Cubic Nd5Fe6Bi18 from first principles

The starting structure is that of Ho5Rh6Sn18 (F-43m), with Ho replaced by Nd, Rh replaced by Fe, and Sn replaced by Bi.

VASP relaxed the atoms and the lattice in PBE, with PBE PAW potentials (Fe_pv, Nd_3, Bi), a 520 eV cutoff, Gaussian smearing of 0.1 eV and 3×3×3 k-points along the computed cell's own vectors. The spins are collinear and spin–orbit coupling is left out, so no moment has an orbital part. An atom's moment is the part within a sphere round it, so the atoms' moments needn't add up to the cell's. In a test, such moments on V to Ni lay typically 0.2 to 0.4 μB from measured ordered moments. In a test, a search of spin orders like the one below ended with antiparallel spins for three in four known antiferromagnets, and with parallel ones for seven in eight ferromagnets.

Computing times, on virtual CPUs of a shared server
Method | k-points | Work | Runs | Total CPU time
PBE (VASP) | 3×3×3 | 1 cell of 29 atoms, relaxed | 6 | 4.5 h
A total includes any relaxation, mostly from another method's geometry, and further runs for band edges, spin states, other properties or references, whose cells and meshes can differ.

A machine-learned potential finds that the relaxed structure, once disturbed, distorts and gains about 8 meV per atom or more. The 4f electrons of Nd are frozen in the core, as in Nd³⁺, so no computed moment includes theirs. By Hund's rules the free ion has 3.27 μB, from spin and orbit together, and a crystal's field can lower that. The PBE formation energy is against the pure elements, each relaxed by the same method, and has no fitted corrections. In a test on known compounds, such values lay typically 0.05 eV per atom from measured enthalpies, and over 0.18 in one case of ten. It doesn't show whether the crystal is stable against other compounds.

Property | Method and value
Net spin moment of the 29-atom cell, without the 4f electrons of Nd | PBE gives 13.47 μB
Formation energy | PBE gives −0.075 eV/atom
Volume | PBE gives 27.13 Å³ per atom

In PBE the state given has parallel spins, and no gap or one of under 0.1 eV. Its spins started with sizes of 3 μB on Fe. The crystal was first relaxed from a start with parallel spins, and two other patterns of signs were then tried at that geometry. The first state is the one given. The nearest other had antiparallel spins that don't cancel, with a net moment of 8.13 μB for this cell, and lay 21 meV per atom of Fe above it. An order that wasn't tried may lie lower. The relaxation kept the symmetry of the atoms and their starting spins. Any distortions of under 0.02 Å were then averaged out.

The crystal is cubic (F-43m). Its 29-atom cell in fractional coordinates:
a, b, c = 10.362, 10.362, 10.362 Å; α, β, γ = 60°, 60°, 60°
Fe 0.2542 0.7458 0.2542
Fe 0.2542 0.2542 0.7458
Fe 0.2542 0.7458 0.7458
Fe 0.7458 0.2542 0.7458
Fe 0.7458 0.7458 0.2542
Fe 0.7458 0.2542 0.2542
Nd 0 0 0
Nd 0.1257 0.6248 0.6248
Nd 0.6248 0.6248 0.6248
Nd 0.6248 0.1257 0.6248
Nd 0.6248 0.6248 0.1257
Bi 0.8075 0.3975 0.3975
Bi 0.3975 0.3975 0.3975
Bi 0.3975 0.8075 0.3975
Bi 0.3975 0.3975 0.8075
Bi 0.25 0.25 0.25
Bi 0.3372 0.9992 0.9992
Bi 0.3372 0.9992 0.6643
Bi 0.3372 0.6643 0.9992
Bi 0.6643 0.9992 0.9992
Bi 0.9992 0.6643 0.9992
Bi 0.9992 0.9992 0.6643
Bi 0.9992 0.3372 0.6643
Bi 0.9992 0.3372 0.9992
Bi 0.6643 0.3372 0.9992
Bi 0.9992 0.6643 0.3372
Bi 0.6643 0.9992 0.3372
Bi 0.9992 0.9992 0.3372
Bi 0.75 0.75 0.75

Spin moments in μB, without the 4f electrons of Nd, in the same order of atoms:
PBE: 2.31 2.31 2.31 2.31 2.31 2.31 0.00 −0.07 −0.07 −0.07 −0.07 −0.02 −0.02 −0.02 −0.02 −0.08 −0.01 −0.01 −0.01 −0.01 −0.01 −0.01 −0.01 −0.01 −0.01 −0.01 −0.01 −0.01 0.08